Orthorhombic Ba2CaMgPb2 from first principles

This crystal was built from BaCaPb (Pnma) by making a 1 + 1 superlattice of Ca and Mg (010) planes.

How was it computed?
The geometry is from r2SCAN (VASP, 520 eV cutoff) under symmetry constraints. Values from PBEsol (VASP) and the machine-learned potential PET-OMAD-S follow a separate relaxation.

Computing times, on virtual CPUs of a shared Intel Xeon server
Method | k-points | One run
r2SCAN (VASP) | 5×3×3 | not given
r2SCAN (GPAW) | 5×3×3 | 47 min on 8 CPUs
PBEsol (VASP) | 5×3×3 | not given
MS2 (VASP) | 5×3×3 | not given
HSE06 (VASP) | 3×2×2 | not given
PET-OMAD-S | n/a | under 1 s on 1 CPU
One run is the wall time to compute the 12-atom cell from scratch, at fixed geometry with those k-points, plus any analysis of its bands, orbitals and charges, which differs between methods.

Spin-orbit coupling is left out of the properties listed below, though the crystal holds Pb.

What does the calculation predict?
Property | r2SCAN | PBEsol | PET-OMAD-S
Band gap (eV) | 0.32 | n/a | n/a
Formation energy (eV/atom) | −0.698 | −0.571 | −0.553
Volume per atom (Å³) | 36.23 | 34.88 | 34.99
Bulk modulus (GPa) | n/a | n/a | 25
Harmonic-mean electron mass (m_e) | 0.281 | n/a | n/a

In r2SCAN the gap is nearly direct; the valence edge is mainly Pb p.

What is known of its stability?
At 0 K, PET-OMAD-S finds no imaginary vibration in a supercell of 48 atoms.

Where are the atoms?
The crystal is orthorhombic (Pmc21). Its primitive cell in fractional coordinates:
a, b, c = 5.2, 8.77, 9.533 Å; α, β, γ = 90°, 90°, 90°
Mg 0.75 0.3608 0.9361
Mg 0.75 0.8608 0.5639
Ca 0.25 0.6406 0.0692
Ca 0.25 0.1406 0.4308
Ba 0.75 0.4874 0.3237
Ba 0.25 0.5161 0.6912
Ba 0.25 0.0161 0.8088
Ba 0.75 0.9874 0.1763
Pb 0.75 0.2197 0.6155
Pb 0.25 0.7754 0.399
Pb 0.25 0.2754 0.101
Pb 0.75 0.7197 0.8845